Relaxed structures: LaRuSi2

In LaRuSi2, one Ru atom in 8 was replaced by Pd, Pt or Au. All runs used one cell of 32 atoms, in which the atoms and the lattice relaxed.

LaRuSi2 (P21/m), relaxed in r2SCAN:
{"group": "P2_1/m", "cell": {"a": 4.549, "b": 4.109, "c": 8.386, "beta": 102.64}, "sites": [["La", "2e", 0.0902, 0.25, 0.2009], ["Ru", "2e", 0.3797, 0.25, 0.6104], ["Si", "2e", 0.17, 0.75, 0.4931], ["Si", "2e", 0.4638, 0.25, 0.908]]}

LaRuSi2 (P21/m), relaxed in PBEsol:
{"group": "P2_1/m", "cell": {"a": 4.512, "b": 4.084, "c": 8.31, "beta": 102.74}, "sites": [["La", "2e", 0.09, 0.25, 0.2008], ["Ru", "2e", 0.3813, 0.25, 0.6108], ["Si", "2e", 0.1689, 0.75, 0.4926], ["Si", "2e", 0.464, 0.25, 0.9084]]}

LaRuSi2 (P21/m), relaxed in HSE06:
{"group": "P2_1/m", "cell": {"a": 4.52, "b": 4.103, "c": 8.337, "beta": 102.79}, "sites": [["La", "2e", 0.0927, 0.25, 0.2019], ["Ru", "2e", 0.3798, 0.25, 0.6095], ["Si", "2e", 0.1712, 0.75, 0.4938], ["Si", "2e", 0.4625, 0.25, 0.907]]}

LaRuSi2 (P21/m), relaxed in HSE12s:
{"group": "P2_1/m", "cell": {"a": 4.509, "b": 4.104, "c": 8.322, "beta": 102.91}, "sites": [["La", "2e", 0.0936, 0.25, 0.2018], ["Ru", "2e", 0.3798, 0.25, 0.609], ["Si", "2e", 0.172, 0.75, 0.4946], ["Si", "2e", 0.4621, 0.25, 0.9066]]}

Pd substituting for Ru in LaRuSi2 (P21/m), 1 in 8, relaxed in r2SCAN:
32
Lattice="-2.7141 0 -8.1959 9.0809 0 0.028 4.5404 -8.2664 0.014" pbc="T T T"
Si 4.097 -7.232 -7.422
Si 8.643 -7.231 -7.394
Si -0.438 -3.102 -7.422
Si 4.097 -3.102 -7.422
La 1.869 -1.012 -6.55
La 1.89 -5.167 -6.527
La 6.423 -5.167 -6.524
La 6.409 -1.055 -6.536
Ru 3.926 -7.235 -4.983
Ru 8.466 -7.24 -4.964
Ru 3.926 -3.098 -4.983
Ru 8.466 -3.093 -4.964
Si 10.761 -7.3 -4.183
Si 1.68 -3.033 -4.211
Si 6.236 -7.244 -4.123
Si 4.686 -5.167 -4.066
Si 6.236 -3.089 -4.123
Si 9.149 -5.167 -4.046
Si 0.134 -1.023 -4.027
Si 4.674 -1.044 -4.013
Pd 2.422 -5.167 -3.159
Ru 6.957 -5.167 -3.164
Ru 2.445 -1.05 -3.179
Ru 6.986 -1.017 -3.165
La 4.512 -7.24 -1.615
La 9.035 -7.23 -1.624
La 4.512 -3.093 -1.615
La 9.035 -3.103 -1.624
Si 2.271 -1.037 -0.751
Si 6.808 -5.167 -0.728
Si 6.811 -1.03 -0.737
Si 11.391 -5.167 -0.614

Pd substituting for Ru in LaRuSi2 (P21/m), 1 in 8, relaxed in PBEsol:
32
Lattice="-2.6953 0 -8.1179 9.016 0 0.0285 4.508 -8.2001 0.0142" pbc="T T T"
Si 4.067 -7.174 -7.355
Si -0.434 -3.074 -7.359
Si 4.067 -3.076 -7.355
Si 8.582 -7.176 -7.33
La 1.871 -5.125 -6.466
La 6.372 -5.125 -6.465
La 1.852 -1.005 -6.491
La 6.36 -1.045 -6.476
Ru 3.892 -7.178 -4.938
Ru 8.4 -7.18 -4.921
Ru 3.892 -3.072 -4.938
Ru 8.4 -3.07 -4.921
Si 1.663 -3.018 -4.175
Si 6.185 -7.185 -4.09
Si 10.679 -7.233 -4.146
Si 6.185 -3.065 -4.09
Si 4.652 -5.125 -4.017
Si 9.095 -5.125 -3.996
Si 0.136 -1.017 -3.982
Si 4.644 -1.033 -3.968
Pd 2.411 -5.125 -3.122
Ru 6.912 -5.125 -3.131
Ru 2.43 -1.041 -3.146
Ru 6.938 -1.009 -3.132
La 4.484 -7.184 -1.597
La 8.975 -7.171 -1.602
La 4.484 -3.066 -1.597
La 8.975 -3.079 -1.602
Si 6.759 -5.125 -0.716
Si 2.256 -1.027 -0.738
Si 6.764 -1.023 -0.724
Si 11.311 -5.125 -0.616

Pd substituting for Ru in LaRuSi2 (P21/m), 1 in 8, relaxed in HSE06:
32
Lattice="-2.6864 0 -8.1416 9.0223 0 0.0166 4.5111 -8.2594 0.0083" pbc="T T T"
Si 4.08 -7.225 -7.372
Si -0.424 -3.1 -7.365
Si 4.08 -3.1 -7.372
Si 8.598 -7.224 -7.348
La 1.895 -5.162 -6.478
La 6.402 -5.162 -6.483
La 6.384 -1.056 -6.495
La 1.873 -1.009 -6.503
Ru 3.906 -7.227 -4.947
Ru 8.416 -7.236 -4.937
Ru 3.906 -3.097 -4.947
Ru 8.416 -3.089 -4.937
Si 10.698 -7.298 -4.172
Si 1.676 -3.026 -4.189
Si 6.207 -7.24 -4.095
Si 4.66 -5.162 -4.057
Si 6.207 -3.084 -4.095
Si 9.082 -5.162 -4.046
Si 0.133 -1.02 -4.008
Si 4.644 -1.045 -4
Ru 6.915 -5.162 -3.16
Ru 2.436 -1.053 -3.17
Ru 6.947 -1.012 -3.161
Pd 2.415 -5.162 -3.149
La 4.479 -7.236 -1.617
La 8.968 -7.221 -1.636
La 4.479 -3.088 -1.617
La 8.968 -3.103 -1.636
Si 2.254 -1.038 -0.758
Si 6.764 -5.162 -0.74
Si 6.765 -1.027 -0.75
Si 11.325 -5.162 -0.625

Pd substituting for Ru in LaRuSi2 (P21/m), 1 in 8, relaxed in HSE12s:
32
Lattice="-2.6792 0 -8.1312 9.0083 0 0.0132 4.5042 -8.2485 0.0066" pbc="T T T"
Si 4.077 -7.215 -7.365
Si -0.42 -3.097 -7.353
Si 4.077 -3.095 -7.365
Si 8.588 -7.214 -7.339
La 1.896 -5.155 -6.469
La 6.394 -5.155 -6.479
La 6.377 -1.055 -6.492
La 1.873 -1.007 -6.498
Ru 3.903 -7.219 -4.941
Ru 8.405 -7.227 -4.929
Ru 3.903 -3.091 -4.941
Ru 8.405 -3.084 -4.929
Si 10.686 -7.292 -4.171
Si 1.678 -3.019 -4.185
Si 6.201 -7.231 -4.09
Si 4.652 -5.155 -4.06
Si 6.201 -3.08 -4.09
Si 9.063 -5.155 -4.05
Si 0.133 -1.019 -4.005
Si 4.637 -1.043 -3.999
Ru 6.903 -5.155 -3.164
Ru 2.434 -1.052 -3.171
Ru 6.938 -1.01 -3.165
Pd 2.41 -5.155 -3.147
La 4.471 -7.226 -1.615
La 8.955 -7.21 -1.637
La 4.471 -3.084 -1.615
La 8.955 -3.1 -1.637
Si 2.25 -1.036 -0.76
Si 6.754 -1.026 -0.754
Si 6.753 -5.155 -0.744
Si 11.308 -5.155 -0.624

Pt substituting for Ru in LaRuSi2 (P21/m), 1 in 8, relaxed in r2SCAN:
32
Lattice="-2.7136 0 -8.1812 9.0736 0 0.0299 4.5368 -8.2824 0.015" pbc="T T T"
Si 8.636 -7.251 -7.385
Si 4.091 -7.245 -7.403
Si -0.437 -3.102 -7.415
Si 4.091 -3.108 -7.403
La 1.887 -5.176 -6.514
La 6.414 -5.176 -6.514
La 6.404 -1.053 -6.52
La 1.868 -1.017 -6.535
Ru 3.918 -7.245 -4.971
Ru 8.465 -7.248 -4.955
Ru 3.918 -3.108 -4.971
Ru 8.465 -3.105 -4.955
Si 10.752 -7.314 -4.156
Si 1.678 -3.039 -4.185
Si 6.231 -7.253 -4.117
Si 6.231 -3.1 -4.117
Si 4.681 -5.176 -4.046
Si 9.148 -5.176 -4.031
Si 0.129 -1.023 -4.025
Si 4.666 -1.047 -4.01
Ru 6.951 -5.176 -3.157
Ru 2.44 -1.039 -3.174
Ru 6.977 -1.032 -3.159
Pt 2.414 -5.176 -3.147
La 4.506 -7.257 -1.616
La 9.029 -7.245 -1.617
La 4.506 -3.096 -1.616
La 9.029 -3.108 -1.617
Si 6.802 -5.176 -0.724
Si 2.271 -1.038 -0.75
Si 6.807 -1.032 -0.735
Si 11.378 -5.176 -0.639

Pt substituting for Ru in LaRuSi2 (P21/m), 1 in 8, relaxed in PBEsol:
32
Lattice="-2.6947 0 -8.1062 9.0098 0 0.0298 4.5049 -8.2178 0.0149" pbc="T T T"
Si -0.434 -3.075 -7.353
Si 4.062 -7.189 -7.34
Si 8.576 -7.198 -7.323
Si 4.062 -3.083 -7.34
La 1.87 -5.136 -6.458
La 6.365 -5.136 -6.458
La 1.851 -1.011 -6.477
La 6.356 -1.044 -6.462
Ru 3.886 -7.189 -4.928
Ru 8.399 -7.192 -4.914
Ru 3.886 -3.084 -4.928
Ru 8.399 -3.08 -4.914
Si 1.662 -3.021 -4.154
Si 10.671 -7.251 -4.124
Si 6.181 -7.196 -4.086
Si 6.181 -3.076 -4.086
Si 4.652 -5.136 -4.001
Si 9.091 -5.136 -3.99
Si 0.131 -1.016 -3.981
Si 4.636 -1.038 -3.966
Pt 2.403 -5.136 -3.113
Ru 6.908 -5.136 -3.124
Ru 2.426 -1.031 -3.142
Ru 6.931 -1.024 -3.127
La 4.478 -7.201 -1.598
La 8.97 -7.187 -1.599
La 4.478 -3.071 -1.598
La 8.97 -3.086 -1.599
Si 6.754 -5.136 -0.712
Si 2.256 -1.028 -0.737
Si 6.761 -1.026 -0.722
Si 11.3 -5.136 -0.63

Pt substituting for Ru in LaRuSi2 (P21/m), 1 in 8, relaxed in HSE06:
32
Lattice="-2.6868 0 -8.1259 9.0165 0 0.0189 4.5082 -8.2735 0.0094" pbc="T T T"
Si 4.074 -7.236 -7.35
Si -0.423 -3.098 -7.358
Si 4.074 -3.105 -7.35
Si 8.593 -7.244 -7.339
La 1.891 -5.171 -6.466
La 6.394 -5.171 -6.47
La 6.38 -1.054 -6.477
La 1.872 -1.014 -6.487
Ru 3.896 -7.233 -4.932
Ru 8.415 -7.243 -4.928
Ru 3.896 -3.109 -4.932
Ru 8.415 -3.099 -4.928
Si 1.673 -3.033 -4.162
Si 10.689 -7.309 -4.143
Si 6.203 -7.247 -4.088
Si 6.203 -3.095 -4.088
Si 4.661 -5.171 -4.034
Si 9.087 -5.171 -4.029
Si 0.127 -1.02 -4.007
Si 4.636 -1.049 -3.997
Ru 6.915 -5.171 -3.15
Ru 2.43 -1.041 -3.165
Ru 6.938 -1.027 -3.155
Pt 2.409 -5.171 -3.141
La 4.473 -7.25 -1.619
La 8.964 -7.237 -1.628
La 4.473 -3.092 -1.619
La 8.964 -3.105 -1.628
Si 2.255 -1.039 -0.757
Si 6.759 -5.171 -0.737
Si 11.311 -5.171 -0.65
Si 6.763 -1.029 -0.747

Pt substituting for Ru in LaRuSi2 (P21/m), 1 in 8, relaxed in HSE12s:
32
Lattice="-2.6799 0 -8.1146 9.0026 0 0.0159 4.5013 -8.2622 0.0079" pbc="T T T"
Si 4.071 -7.227 -7.341
Si 8.583 -7.233 -7.33
Si -0.42 -3.095 -7.346
Si 4.071 -3.101 -7.341
La 1.891 -5.164 -6.459
La 6.386 -5.164 -6.465
La 6.373 -1.054 -6.473
La 1.872 -1.012 -6.481
Ru 3.893 -7.224 -4.924
Ru 8.404 -7.233 -4.92
Ru 3.893 -3.104 -4.924
Ru 8.404 -3.095 -4.92
Si 1.673 -3.026 -4.156
Si 10.676 -7.301 -4.14
Si 6.197 -7.237 -4.082
Si 6.197 -3.091 -4.082
Si 4.654 -5.164 -4.034
Si 9.069 -5.164 -4.031
Si 0.126 -1.018 -4.004
Si 4.628 -1.048 -3.996
Ru 6.904 -5.164 -3.153
Ru 2.427 -1.04 -3.166
Ru 6.928 -1.026 -3.158
Pt 2.404 -5.164 -3.14
La 4.466 -7.24 -1.616
La 8.95 -7.226 -1.628
La 4.466 -3.088 -1.616
La 8.95 -3.102 -1.628
Si 2.251 -1.038 -0.759
Si 6.752 -1.028 -0.751
Si 6.749 -5.164 -0.74
Si 11.294 -5.164 -0.651

Au substituting for Ru in LaRuSi2 (P21/m), 1 in 8, relaxed in r2SCAN:
32
Lattice="-2.7343 0 -8.2017 9.089 0 0.0478 4.5445 -8.3065 0.0239" pbc="T T T"
Si 4.084 -7.266 -7.411
Si 8.634 -7.278 -7.369
Si -0.455 -3.105 -7.417
Si 4.084 -3.118 -7.411
La 1.852 -1.005 -6.558
La 1.886 -5.192 -6.512
La 6.413 -5.192 -6.516
La 6.397 -1.072 -6.534
Ru 3.916 -7.265 -4.972
Ru 3.916 -3.118 -4.972
Ru 8.462 -7.283 -4.947
Ru 8.462 -3.101 -4.947
Si 10.744 -7.388 -4.199
Si 1.655 -2.995 -4.247
Si 6.231 -7.282 -4.111
Si 4.711 -5.192 -4.071
Si 9.101 -5.192 -4.068
Si 6.231 -3.101 -4.111
Si 4.667 -1.063 -4
Si 0.122 -1.013 -4.024
Ru 2.44 -1.051 -3.176
Ru 6.985 -1.026 -3.152
Au 2.411 -5.192 -3.095
Ru 6.946 -5.192 -3.146
La 4.531 -7.285 -1.593
La 9.041 -7.265 -1.612
La 4.531 -3.098 -1.593
La 9.041 -3.118 -1.612
Si 2.279 -1.042 -0.751
Si 6.82 -5.192 -0.708
Si 6.824 -1.035 -0.727
Si 11.427 -5.192 -0.52

Au substituting for Ru in LaRuSi2 (P21/m), 1 in 8, relaxed in PBEsol:
32
Lattice="-2.7159 0 -8.1269 9.0254 0 0.0481 4.5127 -8.237 0.0241" pbc="T T T"
Si -0.45 -3.072 -7.356
Si 4.055 -7.206 -7.347
Si 8.575 -7.224 -7.308
Si 4.055 -3.091 -7.347
La 1.865 -5.148 -6.457
La 6.363 -5.148 -6.462
La 6.347 -1.061 -6.476
La 1.835 -0.998 -6.5
Ru 3.885 -7.206 -4.93
Ru 8.397 -7.222 -4.905
Ru 3.885 -3.09 -4.93
Ru 8.397 -3.074 -4.905
Si 10.666 -7.314 -4.165
Si 1.641 -2.983 -4.213
Si 6.182 -7.22 -4.08
Si 6.182 -3.076 -4.08
Si 4.676 -5.148 -4.027
Si 9.051 -5.148 -4.022
Si 4.637 -1.052 -3.955
Si 0.124 -1.008 -3.979
Au 2.399 -5.148 -3.058
Ru 6.903 -5.148 -3.113
Ru 2.424 -1.042 -3.144
Ru 6.937 -1.017 -3.12
La 4.502 -7.225 -1.577
La 8.983 -7.203 -1.591
La 4.502 -3.071 -1.577
La 8.983 -3.093 -1.591
Si 6.77 -5.148 -0.696
Si 2.264 -1.03 -0.737
Si 6.777 -1.029 -0.713
Si 11.345 -5.148 -0.514

Au substituting for Ru in LaRuSi2 (P21/m), 1 in 8, relaxed in HSE06:
32
Lattice="-2.7129 0 -8.1505 9.0359 0 0.0415 4.5179 -8.2952 0.0208" pbc="T T T"
Si 4.067 -7.254 -7.357
Si -0.444 -3.101 -7.362
Si 4.067 -3.115 -7.357
Si 8.592 -7.268 -7.32
La 1.887 -5.185 -6.467
La 6.391 -5.185 -6.472
La 6.374 -1.071 -6.488
La 1.856 -1.003 -6.509
Ru 8.413 -7.273 -4.916
Ru 3.893 -7.248 -4.93
Ru 3.893 -3.121 -4.93
Ru 8.413 -3.096 -4.916
Si 10.682 -7.381 -4.185
Si 1.646 -2.988 -4.226
Si 6.203 -7.275 -4.08
Si 4.697 -5.185 -4.057
Si 9.042 -5.185 -4.064
Si 6.203 -3.094 -4.08
Si 4.634 -1.064 -3.986
Si 0.116 -1.009 -4.006
Ru 2.427 -1.054 -3.167
Au 2.41 -5.185 -3.091
Ru 6.912 -5.185 -3.137
Ru 6.945 -1.02 -3.146
La 4.5 -7.278 -1.592
La 8.978 -7.256 -1.621
La 4.5 -3.091 -1.592
La 8.978 -3.113 -1.621
Si 2.262 -1.042 -0.756
Si 6.777 -5.185 -0.716
Si 6.78 -1.032 -0.736
Si 11.364 -5.185 -0.53

Au substituting for Ru in LaRuSi2 (P21/m), 1 in 8, relaxed in HSE12s:
32
Lattice="-2.7067 0 -8.1423 9.0221 0 0.0392 4.5111 -8.2836 0.0196" pbc="T T T"
Si 4.065 -7.244 -7.351
Si -0.44 -3.097 -7.352
Si 4.065 -3.11 -7.351
Si 8.583 -7.258 -7.312
La 1.887 -5.177 -6.46
La 6.383 -5.177 -6.469
La 6.366 -1.071 -6.486
La 1.855 -1 -6.505
Ru 8.402 -7.263 -4.91
Ru 3.89 -7.239 -4.924
Ru 3.89 -3.115 -4.924
Ru 8.402 -3.091 -4.91
Si 10.669 -7.375 -4.183
Si 1.647 -2.98 -4.223
Si 6.197 -7.265 -4.074
Si 4.689 -5.177 -4.061
Si 9.021 -5.177 -4.068
Si 6.197 -3.09 -4.074
Si 4.626 -1.063 -3.985
Si 0.115 -1.007 -4.005
Ru 2.423 -1.052 -3.169
Au 2.406 -5.177 -3.088
Ru 6.899 -5.177 -3.14
Ru 6.935 -1.019 -3.149
La 4.492 -7.268 -1.59
La 8.965 -7.244 -1.621
La 4.492 -3.086 -1.59
La 8.965 -3.11 -1.621
Si 2.258 -1.04 -0.759
Si 6.766 -5.177 -0.719
Si 6.769 -1.031 -0.739
Si 11.345 -5.177 -0.527
